Relaxed structures: Sc3In2GaN6

Films of Sc3In2GaN6 with (100) faces were cut to different thicknesses. Each has the bulk's composition, and bare surfaces. Indices refer to the conventional cell of the ordered crystal (C2/m). On the tetragonal axes of the simpler crystal in which Ga and In aren't told apart, (100) is of the type {112}. The in-plane lattice was held at the bulk's, and all atoms relaxed.

The (100) surface of Sc3In2GaN6 (C2/m), 4.8 Å film, relaxed in PBE:
12
Lattice="4.5441 0 0 0 6.4418 0 0 0 16.2205" pbc="T T F"
In 0 3.265 6.329
N 2.272 3.174 6.602
N 2.272 0.083 6.736
Sc 0 0.099 6.763
N 0 1.665 8.11
Ga 2.272 1.665 8.11
N 0 4.886 8.11
Sc 2.272 4.886 8.11
Sc 0 3.232 9.457
N 2.272 3.248 9.484
N 2.272 0.157 9.618
In 0 0.065 9.891

The (100) surface of Sc3In2GaN6 (C2/m), 9.7 Å film, relaxed in PBE:
24
Lattice="4.5441 0 0 0 6.4418 0 0 0 21.0505" pbc="T T F"
In 0 3.131 6.498
N 2.272 6.26 6.572
Sc 0 6.355 6.645
N 2.272 3.002 6.694
Ga 2.272 1.352 7.82
N 0 1.518 7.975
Sc 2.272 4.739 8.04
N 0 4.795 8.052
N 2.272 0.155 9.634
In 0 0.071 9.748
Sc 0 3.248 9.781
N 2.272 3.292 9.778
N 0 1.704 11.272
Sc 2.272 1.748 11.269
In 2.272 4.925 11.302
N 0 4.841 11.417
N 2.272 0.201 12.998
Sc 0 0.257 13.01
N 2.272 3.479 13.075
Ga 0 3.645 13.23
N 0 1.994 14.356
Sc 2.272 5.083 14.406
N 0 5.178 14.479
In 2.272 1.865 14.553

The (100) surface of Sc3In2GaN6 (C2/m), 14.5 Å film, relaxed in PBE:
36
Lattice="4.5441 0 0 0 6.4418 0 0 0 25.8805" pbc="T T F"
In 0 3.16 6.49
N 2.272 6.303 6.581
N 2.272 3.032 6.706
Sc 0 6.398 6.658
Ga 2.272 1.389 7.852
N 0 1.558 8.012
Sc 2.272 4.779 8.044
N 0 4.825 8.056
N 2.272 0.197 9.628
Sc 0 3.264 9.729
In 0 0.09 9.753
N 2.272 3.306 9.752
Sc 2.272 1.757 11.32
In 2.272 4.91 11.332
N 0 1.769 11.382
N 0 4.87 11.384
Sc 0 0.11 12.94
N 2.272 0.11 12.94
Ga 0 3.331 12.94
N 2.272 3.331 12.94
N 0 1.792 14.496
In 2.272 1.752 14.548
N 0 4.892 14.499
Sc 2.272 4.904 14.561
In 0 0.13 16.127
N 2.272 3.355 16.129
Sc 0 3.397 16.151
N 2.272 0.022 16.252
N 0 1.836 17.825
Sc 2.272 1.883 17.837
N 0 5.103 17.868
Ga 2.272 5.273 18.029
Sc 0 0.263 19.223
N 2.272 3.629 19.175
N 2.272 0.359 19.299
In 0 3.501 19.391
